Relaxed structures: CsI

In CsI, every Cs atom was replaced by K, Rb or Tl. Each began in the structure of CsI, and the atoms and the lattice relaxed within its symmetry.

TlI (Pm-3m), held on the lattice of CsI, relaxed in PBE (VASP):
{"group": "Pm-3m", "cell": {"a": 4.67}, "sites": [["I", "1b", 0.5, 0.5, 0.5], ["Tl", "1a", 0, 0, 0]]}
